Relaxed structures: Ta3Mo2CrN6

Biaxial strain was applied to Ta3Mo2CrN6 in the (001) plane. Positive strain is tensile. Indices refer to the conventional cell of the ordered crystal (C2/m). The atoms and the rest of the lattice relaxed, so that the only stress is the imposed one.

Ta3Mo2CrN6 (C2/m), -0.75% biaxial strain in the (001) plane, relaxed in PBE (Quantum ESPRESSO):
{"group": "C2/m", "cell": {"a": 14.73, "b": 2.879, "c": 5.719, "beta": 90.02}, "sites": [["Cr", "2c", 0, 0, 0.5], ["Mo", "4i", 0.1687, 0.5, 0.0009], ["N", "4i", 0.0515, 0.5, 0.7444], ["N", "4i", 0.1113, 0, 0.2507], ["N", "4i", 0.2219, 0, 0.7412], ["Ta", "2a", 0, 0, 0], ["Ta", "4i", 0.1603, 0.5, 0.501]]}

Ta3Mo2CrN6 (C2/m), -1.5% biaxial strain in the (001) plane, relaxed in PBE (Quantum ESPRESSO):
{"group": "C2/m", "cell": {"a": 14.618, "b": 2.858, "c": 5.74, "beta": 90.02}, "sites": [["Cr", "2c", 0, 0, 0.5], ["Mo", "4i", 0.1686, 0.5, 0.0008], ["N", "4i", 0.0514, 0.5, 0.7439], ["N", "4i", 0.1114, 0, 0.2505], ["N", "4i", 0.2218, 0, 0.742], ["Ta", "2a", 0, 0, 0], ["Ta", "4i", 0.1604, 0.5, 0.501]]}

Ta3Mo2CrN6 (C2/m), -2.25% biaxial strain in the (001) plane, relaxed in PBE (Quantum ESPRESSO):
{"group": "C2/m", "cell": {"a": 14.507, "b": 2.836, "c": 5.761, "beta": 90.02}, "sites": [["Cr", "2c", 0, 0, 0.5], ["Mo", "4i", 0.1685, 0.5, 0.0008], ["N", "4i", 0.0513, 0.5, 0.7434], ["N", "4i", 0.1114, 0, 0.2504], ["N", "4i", 0.2218, 0, 0.7428], ["Ta", "2a", 0, 0, 0], ["Ta", "4i", 0.1604, 0.5, 0.501]]}

Ta3Mo2CrN6 (C2/m), -2.25% biaxial strain in the (001) plane, other dimensions held, relaxed in PBE (Quantum ESPRESSO):
{"group": "C2/m", "cell": {"a": 14.507, "b": 2.836, "c": 5.697, "beta": 90.02}, "sites": [["Cr", "2c", 0, 0, 0.5], ["Mo", "4i", 0.1684, 0.5, 0.0006], ["N", "4i", 0.0511, 0.5, 0.7431], ["N", "4i", 0.1113, 0, 0.2505], ["N", "4i", 0.2219, 0, 0.7428], ["Ta", "2a", 0, 0, 0], ["Ta", "4i", 0.1605, 0.5, 0.5008]]}
